Relaxed structures: Y3ScO6

In Y3ScO6, one Y atom in 9 (site 3 of 3) was replaced by Cd, La or Hf. All runs used one cell of 30 atoms, in which the atoms and the lattice relaxed.

Y3ScO6 (R3), relaxed in PBE (VASP):
{"group": "R3", "cell": {"a": 5.697, "c": 14.927}, "sites": [["O", "9b", 0.0073, 0.2902, 0.2472], ["O", "9b", 0.019, 0.6419, 0.417], ["Sc", "3a", 0, 0, 0.1464], ["Y", "3a", 0, 0, 0.3611], ["Y", "3a", 0, 0, 0.6413], ["Y", "3a", 0, 0, 0.8588]]}

Cd substituting for Y (site 3 of 3) in Y3ScO6 (R3), 1 in 9, spin-polarized, relaxed in PBE (VASP):
30
Lattice="-2.8458 4.9291 0 2.8458 4.9291 0 0 0 -14.9863" pbc="T T T"
Y 0 3.286 -14.564
O 0.966 5.151 -13.757
O -1.714 6.447 -13.757
O 0.748 8.119 -13.757
Sc 0 0 -12.767
Y 0 6.572 -12.14
O -0.773 1.476 -11.362
O 1.954 3.522 -11.362
O -1.181 4.86 -11.362
Y 0 3.286 -10.324
Cd 0 0 -9.579
O 0.979 1.893 -8.702
O -1.696 3.134 -8.702
O 0.717 4.831 -8.702
Sc 0 6.572 -7.776
Y 0 3.286 -7.073
O -0.835 5.179 -6.254
O 1.625 6.546 -6.254
O -0.789 7.992 -6.254
Y 0 0 -5.379
Y 0 6.572 -4.557
O 0.748 1.548 -3.737
O -1.879 3.508 -3.737
O 1.131 4.803 -3.737
Sc 0 3.286 -2.797
Y 0 0 -2.121
O -0.845 1.893 -1.296
O 1.629 3.25 -1.296
O -0.784 4.715 -1.296
Y 0 6.572 -0.394

La substituting for Y (site 3 of 3) in Y3ScO6 (R3), 1 in 9, relaxed in PBE (VASP):
30
Lattice="-2.8632 4.9591 0 2.8632 4.9591 0 0 0 -14.9559" pbc="T T T"
Y 0 3.306 -14.534
O 0.972 5.18 -13.732
O -1.727 6.486 -13.732
O 0.754 8.171 -13.732
Sc 0 0 -12.772
Y 0 6.612 -12.114
O -0.788 1.453 -11.31
O 1.998 3.55 -11.31
O -1.21 4.915 -11.31
Y 0 3.306 -10.407
La 0 0 -9.405
O 1.064 2.017 -8.729
O -1.649 3.029 -8.729
O 0.584 4.872 -8.729
Sc 0 6.612 -7.752
Y 0 3.306 -7.096
O -0.887 5.211 -6.273
O 1.657 6.545 -6.273
O -0.77 8.081 -6.273
Y 0 0 -5.306
Y 0 6.612 -4.56
O 0.773 1.558 -3.715
O -1.9 3.511 -3.715
O 1.127 4.85 -3.715
Sc 0 3.306 -2.777
Y 0 0 -2.079
O -0.848 1.906 -1.291
O 1.637 3.272 -1.291
O -0.788 4.741 -1.291
Y 0 6.612 -0.389

Hf substituting for Y (site 3 of 3) in Y3ScO6 (R3), 1 in 9, spin-polarized, relaxed in PBE (VASP):
30
Lattice="-2.8414 4.9215 0 2.8414 4.9215 0 0 0 -14.8439" pbc="T T T"
Y 0 3.281 -14.427
O 0.96 5.137 -13.568
O -1.714 6.443 -13.568
O 0.754 8.106 -13.568
Sc 0 0 -12.669
Y 0 6.562 -11.975
O -1.261 4.945 -11.078
O 2.031 6.278 -11.078
O -0.77 8.463 -11.078
Y 0 3.281 -10.245
Hf 0 0 -9.565
O 0.852 1.69 -8.687
O -1.804 3.338 -8.687
O 0.951 4.814 -8.687
Sc 0 6.562 -7.728
Y 0 3.281 -7.083
O -0.823 5.168 -6.25
O 1.619 6.546 -6.25
O -0.796 7.972 -6.25
Y 0 0 -5.384
Y 0 6.562 -4.545
O 0.745 1.546 -3.723
O -1.875 3.503 -3.723
O 1.13 4.794 -3.723
Sc 0 3.281 -2.797
Y 0 0 -2.123
O -0.846 1.885 -1.272
O 1.632 3.247 -1.272
O -0.786 4.712 -1.272
Y 0 6.562 -0.381
